Relaxed structures: GeSi2C2Sn

Films of GeSi2C2Sn with (100) faces were cut to different thicknesses. Each has the bulk's composition, and bare surfaces. Indices refer to the conventional cell of the ordered crystal (Imm2). The in-plane lattice was held at the bulk's, and all atoms relaxed.

The (100) surface of GeSi2C2Sn (Imm2), 6.2 Å film, relaxed in PBEsol:
24
Lattice="4.981 0 0 0 11.4035 0 0 0 17.6647" pbc="T T F"
Sn 3.526 5.702 6.274
Ge 2.793 0 6.459
C 2.552 3.73 6.574
C 2.552 7.674 6.574
Si 3.577 2.316 6.86
Si 3.577 9.087 6.86
Sn 0.557 0 7.845
C 0.025 2.275 8.012
Si 1.43 3.537 8.013
Si 1.43 7.866 8.013
C 0.025 9.128 8.012
Ge 0.372 5.702 8.375
Ge 2.862 0 9.29
Si 3.92 2.165 9.652
C 2.515 3.427 9.653
C 2.515 7.977 9.653
Si 3.92 9.239 9.652
Sn 3.047 5.702 9.82
Si 1.087 3.386 10.804
Si 1.087 8.018 10.804
C 0.061 1.972 11.091
C 0.061 9.431 11.091
Ge 0.303 5.702 11.206
Sn 1.035 0 11.391

The (100) surface of GeSi2C2Sn (Imm2), 7.8 Å film, relaxed in PBEsol:
30
Lattice="4.981 0 0 0 11.4035 0 0 0 19.2195" pbc="T T F"
Ge 2.76 0 6.282
Sn 3.384 5.702 6.378
C 2.541 3.652 6.523
C 2.541 7.751 6.523
Si 3.566 2.246 6.861
Si 3.566 9.157 6.861
Sn 0.683 0 7.895
C 0.024 2.238 8.036
Si 1.442 3.491 8.007
Si 1.442 7.913 8.007
C 0.024 9.166 8.036
Ge 0.416 5.702 8.157
Ge 2.9 0 9.61
Si 3.912 2.263 9.61
C 2.452 3.436 9.61
Sn 3.1 5.702 9.61
C 2.452 7.967 9.61
Si 3.912 9.14 9.61
Ge 0.416 5.702 11.063
C 0.024 2.238 11.184
Si 1.442 3.491 11.213
Si 1.442 7.913 11.213
C 0.024 9.166 11.184
Sn 0.683 0 11.325
Si 3.566 2.246 12.359
Si 3.566 9.157 12.359
C 2.541 3.652 12.696
C 2.541 7.751 12.696
Sn 3.384 5.702 12.842
Ge 2.76 0 12.938

The (100) surface of GeSi2C2Sn (Imm2), 9.3 Å film, relaxed in PBEsol:
36
Lattice="4.981 0 0 0 11.4035 0 0 0 20.7743" pbc="T T F"
Sn 3.401 5.702 6.324
Ge 2.838 0 6.538
C 2.522 3.706 6.54
C 2.522 7.698 6.54
Si 3.573 2.328 6.867
Si 3.573 9.075 6.867
Sn 0.54 0 7.819
C 0.018 2.299 8.042
Si 1.426 3.53 8.015
Si 1.426 7.873 8.015
C 0.018 9.105 8.042
Ge 0.399 5.702 8.088
Ge 2.911 0 9.345
Si 3.895 2.273 9.608
C 2.458 3.489 9.626
Sn 3.221 5.702 9.65
C 2.458 7.914 9.626
Si 3.895 9.131 9.608
Sn 0.73 0 11.124
C 4.949 2.213 11.149
C 4.949 9.191 11.149
Si 1.405 3.429 11.166
Si 1.405 7.975 11.166
Ge 0.421 5.702 11.43
Ge 2.889 0 12.686
C 2.509 3.403 12.733
C 2.509 8 12.733
Si 3.917 2.172 12.759
Si 3.917 9.232 12.759
Sn 3.031 5.702 12.955
Si 1.082 3.373 13.908
Si 1.082 8.03 13.908
C 0.031 1.996 14.235
Ge 0.347 5.702 14.236
C 0.031 9.407 14.235
Sn 0.91 0 14.451
